Relaxed structures: CuFe2S3

One point defect at a time was put into CuFe2S3: Cu vacancy; H interstitial. The perfect cell has 24 atoms. Its lattice was held, and the atoms relaxed.

CuFe2S3 (Pnma), relaxed in PBEsol:
{"group": "Pnma", "cell": {"a": 5.857, "b": 9.593, "c": 6.249}, "sites": [["Cu", "4c", 0.2459, 0.75, 0.5588], ["Fe", "8d", 0.1388, 0.0985, 0.5456], ["S", "4c", 0.1354, 0.75, 0.9027], ["S", "8d", 0.1975, 0.5692, 0.3367]]}

A neutral Cu vacancy in CuFe2S3 (Pnma), 24-atom cell, spin-polarized, relaxed in PBEsol:
23
Lattice="-5.8573 0 0 0 0 -6.2489 0 -9.5933 0" pbc="T T T"
Fe -3.745 -8.699 -5.964
Fe -3.745 -5.691 -5.964
S -0.754 -2.398 -5.689
S -1.763 -8.946 -5.239
S -1.763 -5.444 -5.239
S -4.683 -8.951 -4.119
S -4.683 -5.439 -4.119
S -3.773 -2.398 -3.769
Cu -1.509 -2.398 -3.58
Fe -0.805 -8.665 -3.406
Fe -0.805 -5.725 -3.406
Fe -5.037 -3.824 -2.816
Fe -5.037 -0.973 -2.816
Cu -4.402 -7.195 -2.747
S -2.113 -7.195 -2.52
S -1.185 -4.097 -2.131
S -1.185 -0.7 -2.131
S -4.099 -4.049 -0.966
S -4.099 -0.748 -0.966
S -5.037 -7.195 -0.589
Cu -1.482 -7.195 -0.362
Fe -2.106 -3.827 -0.286
Fe -2.106 -0.97 -0.286

A neutral H interstitial in CuFe2S3 (Pnma), 24-atom cell, spin-polarized, relaxed in PBEsol (doubtful):
25
Lattice="-5.8573 0 0 0 0 -6.2489 0 -9.5933 0" pbc="T T T"
Fe -3.783 -8.724 -5.968
Fe -3.783 -5.805 -5.968
Cu -4.452 -2.468 -5.815
S -0.839 -2.468 -5.578
S -1.812 -8.997 -5.257
S -1.812 -5.531 -5.257
S -4.745 -8.997 -4.138
S -4.745 -5.532 -4.138
S -3.771 -2.468 -3.696
Cu -1.489 -2.468 -3.47
Fe -0.862 -8.703 -3.42
Fe -0.862 -5.826 -3.42
Cu -4.47 -7.264 -2.76
Fe -5.127 -3.916 -2.832
Fe -5.127 -1.019 -2.832
S -2.194 -7.264 -2.519
S -1.235 -4.224 -2.116
S -1.235 -0.712 -2.116
H -2.562 -2.468 -1.116
S -4.2 -4.204 -1
S -4.2 -0.732 -1
S -5.103 -7.264 -0.613
Cu -1.53 -7.264 -0.381
Fe -2.217 -3.847 -0.299
Fe -2.217 -1.088 -0.299

A neutral H interstitial in CuFe2S3 (Pnma), 24-atom cell, spin-polarized, relaxed in r2SCAN (doubtful):
25
Lattice="-5.9879 0 0 0 0 -6.1356 0 -9.9632 0" pbc="T T T"
Fe -3.802 -8.917 -5.91
Fe -3.802 -6.172 -5.91
Cu -4.668 -2.563 -5.707
S -0.879 -2.563 -5.441
S -1.77 -9.371 -5.257
S -1.77 -5.718 -5.257
S -4.736 -9.346 -3.94
S -4.736 -5.743 -3.94
S -3.784 -2.563 -3.695
Fe -0.804 -8.894 -3.359
Fe -0.804 -6.195 -3.359
Cu -1.555 -2.563 -3.37
Fe -5.317 -3.903 -2.848
Fe -5.317 -1.223 -2.848
Cu -4.477 -7.544 -2.703
S -2.25 -7.544 -2.401
S -1.336 -4.42 -2.16
S -1.336 -0.706 -2.16
H -2.63 -2.563 -1.13
S -4.371 -4.361 -0.864
S -4.371 -0.765 -0.864
S -5.284 -7.544 -0.654
Cu -1.535 -7.544 -0.319
Fe -2.35 -3.899 -0.266
Fe -2.35 -1.227 -0.266
